Relaxed structures: TiMo3C4

Biaxial strain was applied to TiMo3C4 in the (001) plane. Positive strain is tensile. Indices refer to the conventional cell of the ordered crystal (C2/m). On the cubic axes of the simpler crystal in which Ti and Mo aren't told apart, (001) is of the type {311}. The atoms and the rest of the lattice relaxed, so that the only stress is the imposed one.

TiMo3C4 (C2/m), -1% biaxial strain in the (001) plane, relaxed in PBEsol (Quantum ESPRESSO):
{"group": "C2/m", "cell": {"a": 10.078, "b": 3.004, "c": 5.32, "beta": 100.54}, "sites": [["C", "4i", 0.1188, 0, 0.8743], ["C", "4i", 0.1286, 0.5, 0.377], ["Mo", "2c", 0, 0, 0.5], ["Mo", "4i", 0.2474, 0.5, 0.7646], ["Ti", "2b", 0, 0.5, 0]]}

TiMo3C4 (C2/m), -0.5% biaxial strain in the (001) plane, relaxed in PBEsol (Quantum ESPRESSO):
{"group": "C2/m", "cell": {"a": 10.129, "b": 3.019, "c": 5.301, "beta": 100.45}, "sites": [["C", "4i", 0.1188, 0, 0.8741], ["C", "4i", 0.1285, 0.5, 0.3769], ["Mo", "2c", 0, 0, 0.5], ["Mo", "4i", 0.2476, 0.5, 0.765], ["Ti", "2b", 0, 0.5, 0]]}

TiMo3C4 (C2/m), +0.5% biaxial strain in the (001) plane, relaxed in PBEsol (Quantum ESPRESSO):
{"group": "C2/m", "cell": {"a": 10.231, "b": 3.049, "c": 5.268, "beta": 100.3}, "sites": [["C", "4i", 0.1191, 0, 0.8738], ["C", "4i", 0.1283, 0.5, 0.3767], ["Mo", "2c", 0, 0, 0.5], ["Mo", "4i", 0.2478, 0.5, 0.7654], ["Ti", "2b", 0, 0.5, 0]]}

TiMo3C4 (C2/m), +1% biaxial strain in the (001) plane, relaxed in PBEsol (Quantum ESPRESSO):
{"group": "C2/m", "cell": {"a": 10.282, "b": 3.064, "c": 5.252, "beta": 100.25}, "sites": [["C", "4i", 0.1193, 0, 0.8738], ["C", "4i", 0.1282, 0.5, 0.3765], ["Mo", "2c", 0, 0, 0.5], ["Mo", "4i", 0.2478, 0.5, 0.7654], ["Ti", "2b", 0, 0.5, 0]]}

TiMo3C4 (C2/m), +1% biaxial strain in the (001) plane, other dimensions held, relaxed in PBEsol (Quantum ESPRESSO):
{"group": "C2/m", "cell": {"a": 10.282, "b": 3.064, "c": 5.286, "beta": 100.48}, "sites": [["C", "4i", 0.1192, 0, 0.8738], ["C", "4i", 0.1283, 0.5, 0.3767], ["Mo", "2c", 0, 0, 0.5], ["Mo", "4i", 0.2475, 0.5, 0.7654], ["Ti", "2b", 0, 0.5, 0]]}
